Relaxed structures: Eu2CN2Cl2

In Eu2CN2Cl2, every Eu atom was replaced by Ba, Yb or Pb. Each began in the structure of Eu2CN2Cl2, and the atoms and the lattice relaxed within its symmetry.

Eu2CN2Cl2 (C2/m), spin-polarized, relaxed in PBEsol (VASP):
{"group": "C2/m", "cell": {"a": 9.548, "b": 4.096, "c": 7.035, "beta": 98.77}, "sites": [["C", "2a", 0, 0, 0], ["Cl", "4i", 0.127, 0.5, 0.3488], ["Eu", "4i", 0.1823, 0.5, 0.7685], ["N", "4i", 0.1173, 0, 0.9453]]}

Eu2CN2Cl2 (C2/m), spin-polarized, relaxed in r2SCAN (VASP):
{"group": "C2/m", "cell": {"a": 9.623, "b": 4.176, "c": 7.17, "beta": 98.4}, "sites": [["C", "2a", 0, 0, 0], ["Cl", "4i", 0.1282, 0.5, 0.3498], ["Eu", "4i", 0.1816, 0.5, 0.7695], ["N", "4i", 0.1159, 0, 0.9462]]}

Ba2CN2Cl2 (C2/m), relaxed in PBEsol (VASP):
{"group": "C2/m", "cell": {"a": 9.919, "b": 4.524, "c": 7.543, "beta": 97.4}, "sites": [["Ba", "4i", 0.1784, 0.5, 0.7704], ["C", "2a", 0, 0, 0], ["Cl", "4i", 0.134, 0.5, 0.3503], ["N", "4i", 0.1136, 0, 0.9482]]}

Yb2CN2Cl2 (C2/m), relaxed in r2SCAN (VASP):
{"group": "C2/m", "cell": {"a": 9.186, "b": 3.901, "c": 6.794, "beta": 98.62}, "sites": [["C", "2a", 0, 0, 0], ["Cl", "4i", 0.1265, 0.5, 0.3522], ["N", "4i", 0.1207, 0, 0.9431], ["Yb", "4i", 0.1859, 0.5, 0.7717]]}

Ba2CN2Cl2 (C2/m), held on the lattice of Eu2CN2Cl2, relaxed in PBEsol (VASP):
{"group": "C2/m", "cell": {"a": 9.547, "b": 4.096, "c": 7.035, "beta": 98.77}, "sites": [["Ba", "4i", 0.1787, 0.5, 0.7577], ["C", "2a", 0, 0, 0], ["Cl", "4i", 0.1243, 0.5, 0.3392], ["N", "4i", 0.1166, 0, 0.947]]}

Ba2CN2Cl2 (C2/m), held on the lattice of Eu2CN2Cl2, relaxed in r2SCAN (VASP):
{"group": "C2/m", "cell": {"a": 9.624, "b": 4.177, "c": 7.169, "beta": 98.4}, "sites": [["Ba", "4i", 0.1787, 0.5, 0.7604], ["C", "2a", 0, 0, 0], ["Cl", "4i", 0.1259, 0.5, 0.3428], ["N", "4i", 0.1151, 0, 0.9471]]}
